Relaxed structures: Ge4SiC

In Ge4SiC, one Ge atom in 16 (site 4 of 4) was replaced by Al or Ga. All runs used one cell of 24 atoms, in which the atoms and the lattice relaxed.

Ge4SiC (P3m1), relaxed in PBE (GPAW):
{"group": "P3m1", "cell": {"a": 3.791, "c": 9.326}, "sites": [["C", "1b", "1/3", "2/3", 0.0953], ["Ge", "1a", 0, 0, 0.3969], ["Ge", "1a", 0, 0, 0.661], ["Ge", "1c", "2/3", "1/3", 0.0322], ["Ge", "1c", "2/3", "1/3", 0.7655], ["Si", "1b", "1/3", "2/3", 0.2991]]}

Al substituting for Ge (site 4 of 4) in Ge4SiC (P3m1), 1 in 16, relaxed in PBE (GPAW):
{"group": "P3m1", "cell": {"a": 7.538, "c": 9.429}, "sites": [["Al", "1a", 0, 0, 0.2282], ["C", "1b", "1/3", "2/3", 0.9051], ["C", "3d", 0.3356, 0.1678, 0.9013], ["Ge", "1a", 0, 0, 0.9668], ["Ge", "1c", "2/3", "1/3", 0.3358], ["Ge", "1c", "2/3", "1/3", 0.5973], ["Ge", "3d", 0.0045, 0.5023, 0.2351], ["Ge", "3d", 0.1644, 0.3288, 0.3447], ["Ge", "3d", 0.1674, 0.3349, 0.6042], ["Ge", "3d", 0.5005, 0.001, 0.9688], ["Si", "1b", "1/3", "2/3", 0.7043], ["Si", "3d", 0.3359, 0.1679, 0.7001]]}

Ga substituting for Ge (site 4 of 4) in Ge4SiC (P3m1), 1 in 16, relaxed in PBE (GPAW):
{"group": "P3m1", "cell": {"a": 7.538, "c": 9.411}, "sites": [["C", "1b", "1/3", "2/3", 0.9049], ["C", "3d", 0.3354, 0.1677, 0.9021], ["Ga", "1a", 0, 0, 0.2275], ["Ge", "1a", 0, 0, 0.9682], ["Ge", "1c", "2/3", "1/3", 0.3368], ["Ge", "1c", "2/3", "1/3", 0.5986], ["Ge", "3d", 0.0037, 0.5019, 0.2352], ["Ge", "3d", 0.1643, 0.3286, 0.3433], ["Ge", "3d", 0.1672, 0.3344, 0.6036], ["Ge", "3d", 0.5005, 0.0011, 0.969], ["Si", "1b", "1/3", "2/3", 0.7036], ["Si", "3d", 0.3353, 0.1677, 0.7004]]}
